Relaxed structures: MgSiO3

In MgSiO3, one Mg atom in 6 was replaced by Co, Cd or Sn. All runs used one cell of 30 atoms, in which the atoms and the lattice relaxed.

Co substituting for Mg in MgSiO3 (Cmcm), 1 in 6, spin-polarized, relaxed in HSE06 (VASP):
{"group": "Amm2", "cell": {"a": 6.643, "b": 8.048, "c": 9.136}, "sites": [["Co", "2a", 0, 0, 0.6045], ["Mg", "2b", 0.5, 0, 0.0739], ["Mg", "4d", 0, 0.1687, 0.0932], ["Mg", "4e", 0.5, 0.1673, 0.5711], ["O", "2a", 0, 0, 0.2597], ["O", "2b", 0.5, 0, 0.4049], ["O", "4c", 0.1951, 0, 0.9585], ["O", "4c", 0.3035, 0, 0.7073], ["O", "4d", 0, 0.1694, 0.764], ["O", "4e", 0.5, 0.1655, 0.9049], ["O", "8f", 0.1967, 0.1675, 0.4574], ["O", "8f", 0.3057, 0.1673, 0.2068], ["Si", "4c", 0.2486, 0, 0.3332], ["Si", "8f", 0.2513, 0.1673, 0.834]]}

Co substituting for Mg in MgSiO3 (Cmcm), 1 in 6, spin-polarized, relaxed in PBEsol (VASP):
{"group": "Amm2", "cell": {"a": 6.663, "b": 8.083, "c": 9.166}, "sites": [["Co", "2a", 0, 0, 0.607], ["Mg", "2b", 0.5, 0, 0.0747], ["Mg", "4d", 0, 0.1704, 0.0928], ["Mg", "4e", 0.5, 0.1675, 0.5708], ["O", "2a", 0, 0, 0.259], ["O", "2b", 0.5, 0, 0.4049], ["O", "4c", 0.1955, 0, 0.9593], ["O", "4c", 0.3023, 0, 0.7057], ["O", "4d", 0, 0.169, 0.7644], ["O", "4e", 0.5, 0.1649, 0.9046], ["O", "8f", 0.1968, 0.1675, 0.4582], ["O", "8f", 0.3055, 0.1675, 0.2058], ["Si", "4c", 0.2478, 0, 0.3336], ["Si", "8f", 0.2513, 0.1675, 0.8341]]}

Co substituting for Mg in MgSiO3 (Cmcm), 1 in 6, spin-polarized, relaxed in r2SCAN (VASP):
{"group": "Amm2", "cell": {"a": 6.651, "b": 8.063, "c": 9.139}, "sites": [["Co", "2a", 0, 0, 0.6049], ["Mg", "2b", 0.5, 0, 0.0744], ["Mg", "4d", 0, 0.1691, 0.0928], ["Mg", "4e", 0.5, 0.1673, 0.5713], ["O", "2a", 0, 0, 0.2593], ["O", "2b", 0.5, 0, 0.4053], ["O", "4c", 0.1949, 0, 0.9589], ["O", "4c", 0.3037, 0, 0.7067], ["O", "4d", 0, 0.1695, 0.7638], ["O", "4e", 0.5, 0.1653, 0.9052], ["O", "8f", 0.1966, 0.1676, 0.4577], ["O", "8f", 0.3059, 0.1674, 0.2063], ["Si", "4c", 0.2484, 0, 0.3333], ["Si", "8f", 0.2514, 0.1674, 0.834]]}

Cd substituting for Mg in MgSiO3 (Cmcm), 1 in 6, relaxed in HSE06 (VASP):
{"group": "Amm2", "cell": {"a": 6.689, "b": 8.104, "c": 9.247}, "sites": [["Cd", "2a", 0, 0, 0.5863], ["Mg", "2b", 0.5, 0, 0.0697], ["Mg", "4d", 0, 0.1652, 0.0977], ["Mg", "4e", 0.5, 0.1676, 0.5699], ["O", "2a", 0, 0, 0.2627], ["O", "2b", 0.5, 0, 0.4025], ["O", "4c", 0.196, 0, 0.9601], ["O", "4c", 0.3088, 0, 0.7123], ["O", "4d", 0, 0.1729, 0.7706], ["O", "4e", 0.5, 0.1658, 0.9052], ["O", "8f", 0.2037, 0.1686, 0.4554], ["O", "8f", 0.305, 0.1673, 0.2066], ["Si", "4c", 0.2536, 0, 0.3299], ["Si", "8f", 0.2515, 0.166, 0.8349]]}

Cd substituting for Mg in MgSiO3 (Cmcm), 1 in 6, relaxed in PBEsol (VASP):
{"group": "Amm2", "cell": {"a": 6.715, "b": 8.143, "c": 9.269}, "sites": [["Cd", "2a", 0, 0, 0.5865], ["Mg", "2b", 0.5, 0, 0.0704], ["Mg", "4d", 0, 0.1658, 0.097], ["Mg", "4e", 0.5, 0.1675, 0.5703], ["O", "2a", 0, 0, 0.2623], ["O", "2b", 0.5, 0, 0.4027], ["O", "4c", 0.1961, 0, 0.9609], ["O", "4c", 0.3091, 0, 0.7112], ["O", "4d", 0, 0.1731, 0.7705], ["O", "4e", 0.5, 0.1658, 0.9054], ["O", "8f", 0.2038, 0.1686, 0.4564], ["O", "8f", 0.3049, 0.1674, 0.2056], ["Si", "4c", 0.2531, 0, 0.3301], ["Si", "8f", 0.2516, 0.1659, 0.8348]]}

Cd substituting for Mg in MgSiO3 (Cmcm), 1 in 6, relaxed in r2SCAN (VASP):
{"group": "Amm2", "cell": {"a": 6.699, "b": 8.122, "c": 9.249}, "sites": [["Cd", "2a", 0, 0, 0.5861], ["Mg", "2b", 0.5, 0, 0.0702], ["Mg", "4d", 0, 0.1654, 0.0972], ["Mg", "4e", 0.5, 0.1676, 0.5703], ["O", "2a", 0, 0, 0.2623], ["O", "2b", 0.5, 0, 0.4029], ["O", "4c", 0.1958, 0, 0.9606], ["O", "4c", 0.3091, 0, 0.7119], ["O", "4d", 0, 0.1731, 0.7705], ["O", "4e", 0.5, 0.1658, 0.9056], ["O", "8f", 0.2038, 0.1688, 0.4557], ["O", "8f", 0.3052, 0.1673, 0.206], ["Si", "4c", 0.2536, 0, 0.3298], ["Si", "8f", 0.2516, 0.166, 0.835]]}

Sn substituting for Mg in MgSiO3 (Cmcm), 1 in 6, relaxed in HSE06 (VASP):
{"group": "Amm2", "cell": {"a": 6.753, "b": 8.169, "c": 9.384}, "sites": [["Mg", "2b", 0.5, 0, 0.0702], ["Mg", "4d", 0, 0.1634, 0.0985], ["Mg", "4e", 0.5, 0.1697, 0.564], ["O", "2a", 0, 0, 0.2638], ["O", "2b", 0.5, 0, 0.3995], ["O", "4c", 0.1974, 0, 0.9596], ["O", "4c", 0.3083, 0, 0.715], ["O", "4d", 0, 0.1731, 0.7764], ["O", "4e", 0.5, 0.1623, 0.9035], ["O", "8f", 0.2124, 0.1722, 0.4514], ["O", "8f", 0.3036, 0.1678, 0.2057], ["Si", "4c", 0.2533, 0, 0.3295], ["Si", "8f", 0.2552, 0.166, 0.8365], ["Sn", "2a", 0, 0, 0.5991]]}

Sn substituting for Mg in MgSiO3 (Cmcm), 1 in 6, relaxed in PBEsol (VASP):
{"group": "Amm2", "cell": {"a": 6.775, "b": 8.211, "c": 9.397}, "sites": [["Mg", "2b", 0.5, 0, 0.0703], ["Mg", "4d", 0, 0.1639, 0.098], ["Mg", "4e", 0.5, 0.1695, 0.5652], ["O", "2a", 0, 0, 0.2637], ["O", "2b", 0.5, 0, 0.4003], ["O", "4c", 0.1972, 0, 0.9603], ["O", "4c", 0.3089, 0, 0.7137], ["O", "4d", 0, 0.1738, 0.7761], ["O", "4e", 0.5, 0.1625, 0.9038], ["O", "8f", 0.212, 0.1723, 0.4529], ["O", "8f", 0.3036, 0.1677, 0.205], ["Si", "4c", 0.2533, 0, 0.3294], ["Si", "8f", 0.2548, 0.1657, 0.8362], ["Sn", "2a", 0, 0, 0.5962]]}

Sn substituting for Mg in MgSiO3 (Cmcm), 1 in 6, relaxed in r2SCAN (VASP):
{"group": "Amm2", "cell": {"a": 6.763, "b": 8.187, "c": 9.389}, "sites": [["Mg", "2b", 0.5, 0, 0.0704], ["Mg", "4d", 0, 0.1637, 0.0982], ["Mg", "4e", 0.5, 0.1697, 0.5646], ["O", "2a", 0, 0, 0.2633], ["O", "2b", 0.5, 0, 0.3998], ["O", "4c", 0.1972, 0, 0.9601], ["O", "4c", 0.3087, 0, 0.7146], ["O", "4d", 0, 0.1735, 0.7765], ["O", "4e", 0.5, 0.1623, 0.9039], ["O", "8f", 0.2126, 0.1722, 0.4517], ["O", "8f", 0.3039, 0.1678, 0.2051], ["Si", "4c", 0.2535, 0, 0.3292], ["Si", "8f", 0.2552, 0.1659, 0.8366], ["Sn", "2a", 0, 0, 0.5983]]}
